Relaxed structures: SrAg9Zn3

One point defect at a time was put into SrAg9Zn3: Ag vacancy (12-fold site); Ag vacancy (14-fold site); Sr interstitial. The perfect cell has 26 atoms. Its lattice was held, and the atoms relaxed.

SrAg9Zn3 (P-1), relaxed in r2SCAN:
{"group": "P-1", "cell": {"a": 5.286, "b": 7.013, "c": 7.261, "alpha": 83.11, "beta": 68.66, "gamma": 70.76}, "sites": [["Ag", "1c", 0, 0.5, 0], ["Ag", "2i", 0.0252, 0.3463, 0.6418], ["Ag", "2i", 0.2946, 0.2201, 0.2243], ["Ag", "2i", 0.3332, 0.6536, 0.6419], ["Ag", "2i", 0.481, 0.7799, 0.2242], ["Sr", "1a", 0, 0, 0], ["Zn", "1b", 0, 0, 0.5], ["Zn", "1e", 0.5, 0.5, 0], ["Zn", "1f", 0.5, 0, 0.5]]}

SrAg9Zn3 (P-1), relaxed in PBEsol:
{"group": "P-1", "cell": {"a": 5.238, "b": 6.937, "c": 7.18, "alpha": 83.07, "beta": 68.61, "gamma": 70.68}, "sites": [["Ag", "1c", 0, 0.5, 0], ["Ag", "2i", 0.0233, 0.3472, 0.6421], ["Ag", "2i", 0.2937, 0.2196, 0.224], ["Ag", "2i", 0.3345, 0.6529, 0.6421], ["Ag", "2i", 0.4824, 0.7804, 0.2241], ["Sr", "1a", 0, 0, 0], ["Zn", "1b", 0, 0, 0.5], ["Zn", "1e", 0.5, 0.5, 0], ["Zn", "1f", 0.5, 0, 0.5]]}

A neutral Ag vacancy (12-fold site) in SrAg9Zn3 (P-1), 26-atom cell, relaxed in r2SCAN:
25
Lattice="-2.9803 0 -6.6189 -2.6429 6.7633 0.0022 7.5912 0 -6.6275" pbc="T T T"
Ag 4.586 2.51 -10.985
Ag 2.11 4.358 -10.959
Ag 0.841 6.75 -9.957
Zn 0.814 0.017 -9.936
Ag 2.291 2.417 -8.92
Ag -0.332 4.333 -8.901
Ag -0.316 1.508 -8.05
Ag 4.951 1.499 -8.102
Ag -2.971 5.199 -8.148
Ag 2.324 5.251 -8.062
Zn -4.281 3.398 -6.619
Zn -1.696 3.418 -6.609
Zn 0.972 3.394 -6.607
Zn 3.642 3.387 -6.603
Sr -5.557 6.745 -6.595
Sr -0.408 6.744 -6.587
Ag 4.944 1.508 -5.185
Ag -0.387 1.6 -5.095
Ag 2.291 5.226 -5.142
Ag 2.332 2.404 -4.313
Ag -0.411 4.365 -4.339
Zn -4.098 6.651 -3.362
Ag 1.124 0 -3.326
Ag -0.025 2.409 -2.296
Ag -2.669 4.349 -2.297

A neutral Ag vacancy (12-fold site) in SrAg9Zn3 (P-1), 26-atom cell, relaxed in PBEsol:
25
Lattice="-2.9508 0 -6.5425 -2.6192 6.6859 0.0032 7.5256 -0.0002 -6.5554" pbc="T T T"
Ag 4.56 2.467 -10.851
Ag 2.083 4.302 -10.832
Zn 0.811 0.015 -9.823
Ag 0.835 6.671 -9.845
Ag 2.266 2.385 -8.826
Ag -0.339 4.286 -8.802
Ag -0.319 1.492 -7.955
Ag 4.91 1.484 -8.02
Ag -2.95 5.151 -8.037
Ag 2.3 5.189 -7.973
Zn 3.611 3.343 -6.537
Zn -4.238 3.361 -6.534
Zn -1.678 3.388 -6.522
Zn 0.967 3.354 -6.534
Sr -5.515 6.675 -6.523
Sr -0.394 6.67 -6.514
Ag 4.91 1.486 -5.136
Ag 2.279 5.166 -5.09
Ag -0.371 1.581 -5.042
Ag 2.322 2.375 -4.26
Ag -0.39 4.318 -4.28
Ag 1.116 0.001 -3.289
Zn -4.06 6.564 -3.335
Ag -0.023 2.389 -2.272
Ag -2.644 4.3 -2.273

A neutral Ag vacancy (14-fold site) in SrAg9Zn3 (P-1), 26-atom cell, relaxed in r2SCAN:
25
Lattice="-2.9803 0 -6.6189 -2.6429 6.7633 0.0022 7.5912 0 -6.6275" pbc="T T T"
Ag 1.987 4.356 -10.956
Zn 0.835 0.047 -9.912
Ag 3.484 0.045 -9.93
Zn 3.482 6.704 -9.918
Ag 2.278 2.425 -8.905
Ag -0.341 4.351 -8.925
Ag 4.974 1.484 -8.065
Ag -2.975 5.23 -8.109
Ag 2.322 5.234 -8.077
Ag -0.349 1.515 -8.044
Sr -2.974 0.021 -6.592
Sr 2.295 0.005 -6.615
Zn -1.653 3.403 -6.625
Zn 0.976 3.396 -6.597
Zn 3.624 3.377 -6.63
Ag -2.994 5.196 -5.179
Ag 2.308 5.286 -5.162
Ag -0.38 1.546 -5.124
Ag 4.954 1.562 -5.143
Ag 2.317 2.432 -4.321
Ag -0.308 4.348 -4.324
Ag -1.489 6.746 -3.321
Ag -2.697 4.224 -2.423
Ag -0.027 2.399 -2.294
Zn -1.341 3.407 -0.035

A neutral Ag vacancy (14-fold site) in SrAg9Zn3 (P-1), 26-atom cell, relaxed in PBEsol:
25
Lattice="-2.9508 0 -6.5425 -2.6192 6.6859 0.0032 7.5256 -0.0002 -6.5554" pbc="T T T"
Ag 1.978 4.311 -10.827
Zn 0.831 0.042 -9.799
Ag 3.458 0.047 -9.819
Zn 3.456 6.632 -9.802
Ag 2.255 2.398 -8.809
Ag -0.34 4.305 -8.828
Ag -0.349 1.497 -7.95
Ag 4.928 1.464 -7.966
Ag -2.954 5.168 -8.012
Ag 2.297 5.173 -7.986
Zn 3.592 3.336 -6.555
Sr -2.946 0.015 -6.522
Sr 2.279 0.005 -6.541
Zn -1.633 3.369 -6.545
Zn 0.973 3.354 -6.522
Ag -0.365 1.525 -5.069
Ag 4.915 1.543 -5.086
Ag -2.959 5.153 -5.126
Ag 2.298 5.227 -5.108
Ag 2.302 2.402 -4.266
Ag -0.293 4.301 -4.269
Ag -1.474 6.668 -3.281
Ag -2.679 4.161 -2.414
Ag -0.029 2.372 -2.268
Zn -1.332 3.371 -0.03

A neutral Sr interstitial in SrAg9Zn3 (P-1), 26-atom cell, relaxed in r2SCAN:
27
Lattice="-2.9803 0 -6.6189 -2.6429 6.7633 0.0022 7.5912 0 -6.6275" pbc="T T T"
Ag 4.419 2.196 -11.173
Ag 1.834 4.42 -11.12
Zn 5.81 0.033 -10.211
Ag 3.223 0.025 -10.078
Ag -0.237 4.364 -9.203
Ag 2.085 2.438 -9.075
Ag -0.598 1.716 -8.39
Ag 4.689 1.386 -8.156
Ag 2.164 5.286 -8.233
Ag -3.23 5.826 -8.093
Zn -2.194 3.569 -7.787
Sr 7.341 0.206 -6.834
Zn 0.796 3.429 -6.813
Ag 6.093 3.38 -6.763
Sr -0.47 6.738 -6.79
Zn 3.363 3.326 -6.725
Ag -0.495 1.398 -5.602
Zn -1.366 3.781 -5.537
Ag -3.302 5.417 -5.453
Ag 2.278 5.421 -5.488
Ag 4.698 1.578 -5.304
Ag 2.087 2.494 -4.569
Ag 0.276 4.556 -3.867
Ag 1.071 0.018 -3.739
Zn 3.658 0.236 -3.473
Ag -0.463 2.122 -2.852
Sr -2.771 4.287 -2.65

A neutral Sr interstitial in SrAg9Zn3 (P-1), 26-atom cell, relaxed in PBEsol:
27
Lattice="-2.9508 0 -6.5425 -2.6192 6.6859 0.0032 7.5256 -0.0002 -6.5554" pbc="T T T"
Ag 4.37 2.2 -11.038
Ag 1.818 4.353 -11.018
Zn 5.766 0.04 -10.119
Ag 3.203 0.017 -9.987
Ag -0.204 4.305 -9.11
Ag 2.075 2.41 -8.989
Ag -0.618 1.714 -8.314
Ag 4.643 1.366 -8.085
Ag 2.155 5.232 -8.149
Ag -3.232 5.791 -7.968
Zn -2.145 3.572 -7.659
Zn 0.789 3.378 -6.754
Sr 7.262 0.201 -6.739
Zn 3.334 3.282 -6.661
Ag 6.044 3.318 -6.717
Sr -0.463 6.654 -6.727
Ag -0.493 1.352 -5.564
Zn -1.306 3.731 -5.412
Ag -3.263 5.308 -5.375
Ag 2.239 5.347 -5.431
Ag 4.653 1.549 -5.262
Ag 2.049 2.468 -4.529
Ag 0.299 4.521 -3.754
Ag 1.064 0.007 -3.714
Zn 3.628 0.251 -3.422
Ag -0.452 2.106 -2.81
Sr -2.75 4.26 -2.598
